Computed properties of CoNiInBi (Pmn21)

The starting structure is that of NiSi (Pnma), with Si replaced by equal parts of In and Bi and half of the Ni replaced by Co in one ordered arrangement.

We optimised the atoms and lattice with plane-wave r2SCAN in VASP, keeping the symmetry. We then ran the hybrid HSE06 (VASP) on the result. For comparison we relaxed it with PBEsol (VASP) and the machine-learned potential PET-OMat-S.

Computing times, on virtual CPUs of a shared Intel Xeon server
Method | k-points | One run
r2SCAN (VASP) | 10×8×6 | not given
r2SCAN (GPAW) | 10×8×6 | 10 min on 8 CPUs
PBEsol (VASP) | 10×8×6 | not given
LAK (VASP) | 10×8×6 | not given
rMGGAC (VASP) | 10×8×6 | not given
HSE06 (VASP) | 10×8×6 | not given
PET-OMat-S | n/a | under 1 s on 1 CPU
PBEsol+DMFT (w2dynamics) | 10×8×6 | not given
One run is the wall time to compute the 8-atom cell from scratch, at fixed geometry with those k-points, plus any analysis of its bands, orbitals and charges, which differs between methods. HSE06 (VASP) takes its exact exchange from every second k-point along each axis. DMFT's k-points and times are for primitive cells, which can have fewer atoms, and one run covers its bands and all the iterations of its loop.

The properties listed below are for a state with no moment on Co or Ni. HSE06 tends to make a metal's bands too wide and its moments too large, so a GGA is often nearer to measurement. The density of states is a broadened average over interpolated bands, and can be 20% or more from the value at the Fermi level itself.

Property | Method and value
Formation energy (eV/atom) | r2SCAN gives 0.149, PBEsol gives 0.058, PET-OMat-S gives 0.110
Volume per atom (Å³) | r2SCAN gives 17.90, PBEsol gives 17.55, PET-OMat-S gives 18.32
Bulk modulus (GPa) | PET-OMat-S gives 91
Density of states within 0.4 eV of E_F (states/eV per atom) | r2SCAN gives 0.74, HSE06 gives 0.44, PBEsol gives 0.82

It has no band gap in r2SCAN, and the states at the Fermi level are mainly Co d and Ni d. It has none in HSE06 either. Dynamical mean-field theory (PBEsol+DMFT in w2dynamics; U = 7.3 eV and J = 0.88 eV on Co d; U = 8.5 eV and J = 0.93 eV on Ni d) describes the paramagnet at 600 K. Such results depend on U and J. The paramagnet is a Fermi liquid. It has a mass enhancement of 1.5 and no large unscreened d moment.

At 0 K, PET-OMat-S finds no imaginary vibration in a supercell of 32 atoms. In r2SCAN it is unstable against its elements.

The crystal is orthorhombic (Pmn21). Its primitive cell in extended XYZ format, in Å:
8
Lattice="3.9767 0 0 0 5.1632 0 0 0 6.9729" pbc="T T T"
Co 0 1.313 5.235
Co 1.988 3.851 1.748
Ni 1.988 1.228 1.738
Ni 0 3.935 5.225
In 0 5.156 2.923
In 1.988 0.008 6.41
Bi 1.988 2.551 4.049
Bi 0 2.612 0.563